Relaxed structures: CsSrCl3

A uniaxial stress strained CsSrCl3 along [100]. Positive strain is tensile. Indices refer to the conventional cell of the ordered crystal (Cm). On the tetragonal axes of the simpler crystal in which Sr and Cs aren't told apart, [100] is of the type <110>. The atoms and the rest of the lattice relaxed, so that the only stress is the imposed one.

CsSrCl3 (Cm), -1.5% uniaxial strain along [100], relaxed in PBEsol (VASP) (doubtful):
{"group": "Cm", "cell": {"a": 7.838, "b": 8.024, "c": 5.643, "beta": 90.18}, "sites": [["Cl", "2a", 0.005, 0.5, 0.9866], ["Cl", "4b", 0.2509, 0.2501, 0.4635], ["Cs", "2a", 0.4957, 0.5, 0.0361], ["Sr", "2a", 0.0007, 0.5, 0.4893]]}

CsSrCl3 (Cm), -0.75% uniaxial strain along [100], relaxed in PBEsol (VASP) (doubtful):
{"group": "Cm", "cell": {"a": 7.898, "b": 7.981, "c": 5.64, "beta": 90.35}, "sites": [["Cl", "2a", 0.0082, 0.5, 0.9864], ["Cl", "4b", 0.2515, 0.2505, 0.4643], ["Cs", "2a", 0.4913, 0.5, 0.0349], ["Sr", "2a", 0.0007, 0.5, 0.4889]]}

CsSrCl3 (Cm), +0.75% uniaxial strain along [100], relaxed in PBEsol (VASP) (doubtful):
{"group": "Cm", "cell": {"a": 8.017, "b": 7.9, "c": 5.635, "beta": 90.54}, "sites": [["Cl", "2a", 0.0114, 0.5, 0.9859], ["Cl", "4b", 0.2519, 0.2505, 0.4647], ["Cs", "2a", 0.4871, 0.5, 0.0353], ["Sr", "2a", 0.0009, 0.5, 0.4882]]}

CsSrCl3 (Cm), +1.5% uniaxial strain along [100], relaxed in PBEsol (VASP) (doubtful):
{"group": "Cm", "cell": {"a": 8.077, "b": 7.857, "c": 5.633, "beta": 90.71}, "sites": [["Cl", "2a", 0.0149, 0.5, 0.9857], ["Cl", "4b", 0.2522, 0.2504, 0.4648], ["Cs", "2a", 0.4828, 0.5, 0.0357], ["Sr", "2a", 0.0012, 0.5, 0.4878]]}

CsSrCl3 (Cm), +1.5% uniaxial strain along [100], other dimensions held, relaxed in PBEsol (VASP) (doubtful):
{"group": "Cm", "cell": {"a": 8.077, "b": 7.939, "c": 5.637, "beta": 90.5}, "sites": [["Cl", "2a", 0.0132, 0.5, 0.9848], ["Cl", "4b", 0.252, 0.2504, 0.464], ["Cs", "2a", 0.4851, 0.5, 0.0393], ["Sr", "2a", 0.001, 0.5, 0.4868]]}
